Relaxed structures: Ag2PdO2

Films of Ag2PdO2 with (010) faces were cut to different thicknesses. Each has the bulk's composition, and bare surfaces. The in-plane lattice was held at the bulk's, and all atoms relaxed.

The (010) surface of Ag2PdO2 (Immm), 4.6 Å film, relaxed in r2SCAN (VASP):
10
Lattice="9.9353 0 0 0 3.0141 0 0 0 15.2827" pbc="T T F"
O 3.597 0 6.372
O 6.338 0 6.372
Pd 4.968 1.507 6.467
Ag 1.523 1.507 6.616
Ag 8.413 1.507 6.616
Ag 3.445 0 8.667
Ag 6.49 0 8.667
Pd 0 0 8.816
O 1.371 1.507 8.911
O 8.565 1.507 8.911

The (010) surface of Ag2PdO2 (Immm), 4.6 Å film, relaxed in PBE (VASP):
10
Lattice="10.2336 0 0 0 3.0446 0 0 0 15.2827" pbc="T T F"
O 3.762 0 6.293
O 6.472 0 6.293
Pd 5.117 1.522 6.402
Ag 1.548 1.522 6.693
Ag 8.686 1.522 6.693
Ag 3.569 0 8.59
Ag 6.665 0 8.59
Pd 0 0 8.881
O 1.355 1.522 8.99
O 8.879 1.522 8.99

The (010) surface of Ag2PdO2 (Immm), 6.8 Å film, relaxed in r2SCAN (VASP):
15
Lattice="9.9353 0 0 0 3.0141 0 0 0 17.5654" pbc="T T F"
Ag 1.447 1.507 6.447
Ag 8.488 1.507 6.447
O 3.598 0 6.595
O 6.338 0 6.595
Pd 4.968 1.507 6.572
Pd 0 0 8.783
Ag 3.491 0 8.783
Ag 6.444 0 8.783
O 1.37 1.507 8.783
O 8.565 1.507 8.783
O 3.598 0 10.971
O 6.338 0 10.971
Pd 4.968 1.507 10.993
Ag 1.447 1.507 11.118
Ag 8.488 1.507 11.118

The (010) surface of Ag2PdO2 (Immm), 6.8 Å film, relaxed in PBE (VASP):
15
Lattice="10.2336 0 0 0 3.0446 0 0 0 17.5654" pbc="T T F"
Ag 1.444 1.522 6.433
Ag 8.789 1.522 6.433
O 3.751 0 6.596
O 6.482 0 6.596
Pd 5.117 1.522 6.59
Pd 0 0 8.783
Ag 3.61 0 8.783
Ag 6.624 0 8.783
O 1.376 1.522 8.783
O 8.857 1.522 8.783
O 3.751 0 10.969
O 6.482 0 10.969
Pd 5.117 1.522 10.976
Ag 1.444 1.522 11.132
Ag 8.789 1.522 11.132

The (010) surface of Ag2PdO2 (Immm), 9.1 Å film, relaxed in r2SCAN (VASP):
20
Lattice="9.9353 0 0 0 3.0141 0 0 0 19.8481" pbc="T T F"
O 3.584 0 6.47
O 6.352 0 6.47
Pd 4.968 1.507 6.466
Ag 1.491 1.507 6.577
Ag 8.444 1.507 6.577
Ag 3.527 0 8.685
Ag 6.409 0 8.685
Pd 0 0 8.859
O 1.368 1.507 8.946
O 8.567 1.507 8.946
O 3.6 0 10.902
O 6.336 0 10.902
Pd 4.968 1.507 10.989
Ag 1.441 1.507 11.163
Ag 8.495 1.507 11.163
Ag 3.477 0 13.271
Ag 6.459 0 13.271
Pd 0 0 13.382
O 1.384 1.507 13.378
O 8.551 1.507 13.378

The (010) surface of Ag2PdO2 (Immm), 9.1 Å film, relaxed in PBE (VASP):
20
Lattice="10.2336 0 0 0 3.0446 0 0 0 19.8481" pbc="T T F"
O 3.752 0 6.419
O 6.481 0 6.419
Pd 5.117 1.522 6.437
Ag 1.435 1.522 6.609
Ag 8.798 1.522 6.609
Ag 3.613 0 8.607
Ag 6.62 0 8.607
Pd 0 0 8.97
O 1.374 1.522 9.038
O 8.86 1.522 9.038
O 3.743 0 10.81
O 6.491 0 10.81
Pd 5.117 1.522 10.878
Ag 1.503 1.522 11.242
Ag 8.73 1.522 11.242
Ag 3.682 0 13.239
Ag 6.552 0 13.239
Pd 0 0 13.411
O 1.365 1.522 13.429
O 8.869 1.522 13.429
